Relaxed structures: In6Ga4Al2GeSb11

A second Ge atom was put on Sb sites at different distances from the first, in Ge-doped In3Ga2AlSb6. All runs used one cell of 24 atoms, in which the atoms and the lattice relaxed.

In6Ga4Al2GeSb11 (Fmm2), relaxed in r2SCAN:
{"group": "Fmm2", "cell": {"a": 8.844, "b": 8.915, "c": 38.296}, "sites": [["Al", "8c", 0, 0.2398, 0.7491], ["Ga", "8c", 0, 0.249, 0.9179], ["Ga", "8d", 0.2483, 0, 0.4965], ["Ge", "4a", 0, 0, 0.715], ["In", "8c", 0, 0.2468, 0.0806], ["In", "8d", 0.2314, 0, 0.6707], ["In", "8d", 0.2485, 0, 0.3339], ["Sb", "4a", 0, 0, 0.0351], ["Sb", "4a", 0, 0, 0.2125], ["Sb", "4a", 0, 0, 0.3795], ["Sb", "4a", 0, 0, 0.5363], ["Sb", "4a", 0, 0, 0.8789], ["Sb", "8b", 0.25, 0.25, 0.1257], ["Sb", "8b", 0.25, 0.25, 0.2895], ["Sb", "8b", 0.25, 0.25, 0.4574]]}

In6Ga4Al2GeSb11 (Fmm2), relaxed in PBEsol:
{"group": "Fmm2", "cell": {"a": 8.8, "b": 8.88, "c": 38.099}, "sites": [["Al", "8c", 0, 0.2403, 0.749], ["Ga", "8c", 0, 0.2489, 0.9179], ["Ga", "8d", 0.248, 0, 0.4965], ["Ge", "4a", 0, 0, 0.715], ["In", "8c", 0, 0.2466, 0.0806], ["In", "8d", 0.2312, 0, 0.6706], ["In", "8d", 0.2485, 0, 0.3339], ["Sb", "4a", 0, 0, 0.0351], ["Sb", "4a", 0, 0, 0.2123], ["Sb", "4a", 0, 0, 0.3795], ["Sb", "4a", 0, 0, 0.5365], ["Sb", "4a", 0, 0, 0.8788], ["Sb", "8b", 0.25, 0.25, 0.1258], ["Sb", "8b", 0.25, 0.25, 0.2895], ["Sb", "8b", 0.25, 0.25, 0.4574]]}

In3Ga2AlGeSb5 (C2), close pair, relaxed in r2SCAN:
{"group": "C2", "cell": {"a": 8.81, "b": 38.226, "c": 6.23, "beta": 134.98}, "sites": [["Al", "4c", 0.2304, 0.2519, 0.9802], ["Ga", "4c", 0.2486, 0.917, 0.995], ["Ga", "4c", 0.2497, 0.9963, 0.4967], ["Ge", "2a", 0, 0.2166, 0], ["Ge", "2b", 0, 0.2871, 0.5], ["In", "4c", 0.2337, 0.1723, 0.4637], ["In", "4c", 0.2337, 0.3315, 0.5033], ["In", "4c", 0.2483, 0.5811, 0.0028], ["Sb", "2a", 0, 0.0362, 0], ["Sb", "2a", 0, 0.3772, 0], ["Sb", "2a", 0, 0.535, 0], ["Sb", "2a", 0, 0.7141, 0], ["Sb", "2a", 0, 0.8779, 0], ["Sb", "2b", 0, 0.1268, 0.5], ["Sb", "2b", 0, 0.4562, 0.5], ["Sb", "2b", 0, 0.6261, 0.5], ["Sb", "2b", 0, 0.7894, 0.5], ["Sb", "2b", 0, 0.9572, 0.5]]}

In3Ga2AlGeSb5 (C2), close pair, relaxed in PBEsol:
{"group": "C2", "cell": {"a": 8.772, "b": 38.03, "c": 6.204, "beta": 134.98}, "sites": [["Al", "4c", 0.2314, 0.7519, 0.4811], ["Ga", "4c", 0.2486, 0.4169, 0.4947], ["Ga", "4c", 0.2496, 0.4963, 0.9961], ["Ge", "2a", 0, 0.7872, 0], ["Ge", "2b", 0, 0.7165, 0.5], ["In", "4c", 0.2335, 0.6723, 0.9632], ["In", "4c", 0.2336, 0.8315, 0.0034], ["In", "4c", 0.2483, 0.0812, 0.5032], ["Sb", "2a", 0, 0.1261, 0], ["Sb", "2a", 0, 0.2896, 0], ["Sb", "2a", 0, 0.4573, 0], ["Sb", "2a", 0, 0.6269, 0], ["Sb", "2a", 0, 0.9561, 0], ["Sb", "2b", 0, 0.035, 0.5], ["Sb", "2b", 0, 0.2138, 0.5], ["Sb", "2b", 0, 0.3778, 0.5], ["Sb", "2b", 0, 0.5363, 0.5], ["Sb", "2b", 0, 0.8771, 0.5]]}

In3Ga2AlGeSb5 (Fmm2), middle pair, relaxed in r2SCAN:
{"group": "Fmm2", "cell": {"a": 8.701, "b": 8.876, "c": 38.371}, "sites": [["Al", "8c", 0, 0.2418, 0.75], ["Ga", "8c", 0, 0.2364, 0.9153], ["Ga", "8d", 0.2465, 0, 0.4951], ["Ge", "4a", 0, 0, 0.7163], ["Ge", "4a", 0, 0, 0.8807], ["In", "8c", 0, 0.2455, 0.0799], ["In", "8d", 0.23, 0, 0.6709], ["In", "8d", 0.236, 0, 0.8358], ["Sb", "4a", 0, 0, 0.034], ["Sb", "4a", 0, 0, 0.2129], ["Sb", "4a", 0, 0, 0.3803], ["Sb", "4a", 0, 0, 0.536], ["Sb", "8b", 0.25, 0.25, 0.1259], ["Sb", "8b", 0.25, 0.25, 0.2909], ["Sb", "8b", 0.25, 0.25, 0.4562]]}

In3Ga2AlGeSb5 (Fmm2), middle pair, relaxed in PBEsol:
{"group": "Fmm2", "cell": {"a": 8.648, "b": 8.848, "c": 38.201}, "sites": [["Al", "8c", 0, 0.2426, 0.7499], ["Ga", "8c", 0, 0.2367, 0.9152], ["Ga", "8d", 0.2461, 0, 0.4951], ["Ge", "4a", 0, 0, 0.7164], ["Ge", "4a", 0, 0, 0.8807], ["In", "8c", 0, 0.2451, 0.0799], ["In", "8d", 0.2293, 0, 0.6708], ["In", "8d", 0.2359, 0, 0.8358], ["Sb", "4a", 0, 0, 0.034], ["Sb", "4a", 0, 0, 0.2126], ["Sb", "4a", 0, 0, 0.3803], ["Sb", "4a", 0, 0, 0.5362], ["Sb", "8b", 0.25, 0.25, 0.126], ["Sb", "8b", 0.25, 0.25, 0.291], ["Sb", "8b", 0.25, 0.25, 0.4562]]}

In3Ga2AlGeSb5 (Fmm2), far pair, relaxed in r2SCAN:
{"group": "Fmm2", "cell": {"a": 8.795, "b": 8.81, "c": 38.261}, "sites": [["Al", "8c", 0, 0.2384, 0.7489], ["Ga", "8c", 0, 0.2474, 0.9195], ["Ga", "8d", 0.2362, 0, 0.4992], ["Ge", "4a", 0, 0, 0.5345], ["Ge", "4a", 0, 0, 0.7138], ["In", "8c", 0, 0.2369, 0.5778], ["In", "8d", 0.234, 0, 0.6701], ["In", "8d", 0.2472, 0, 0.3344], ["Sb", "4a", 0, 0, 0.0347], ["Sb", "4a", 0, 0, 0.2124], ["Sb", "4a", 0, 0, 0.3809], ["Sb", "4a", 0, 0, 0.8795], ["Sb", "8b", 0.25, 0.25, 0.1238], ["Sb", "8b", 0.25, 0.25, 0.2894], ["Sb", "8b", 0.25, 0.25, 0.459]]}

In3Ga2AlGeSb5 (Fmm2), far pair, relaxed in PBEsol:
{"group": "Fmm2", "cell": {"a": 8.757, "b": 8.771, "c": 38.057}, "sites": [["Al", "8c", 0, 0.2387, 0.7488], ["Ga", "8c", 0, 0.2473, 0.9195], ["Ga", "8d", 0.2364, 0, 0.4992], ["Ge", "4a", 0, 0, 0.5346], ["Ge", "4a", 0, 0, 0.7137], ["In", "8c", 0, 0.2371, 0.5778], ["In", "8d", 0.2342, 0, 0.6701], ["In", "8d", 0.2472, 0, 0.3345], ["Sb", "4a", 0, 0, 0.0347], ["Sb", "4a", 0, 0, 0.2122], ["Sb", "4a", 0, 0, 0.3809], ["Sb", "4a", 0, 0, 0.8794], ["Sb", "8b", 0.25, 0.25, 0.1238], ["Sb", "8b", 0.25, 0.25, 0.2895], ["Sb", "8b", 0.25, 0.25, 0.4591]]}
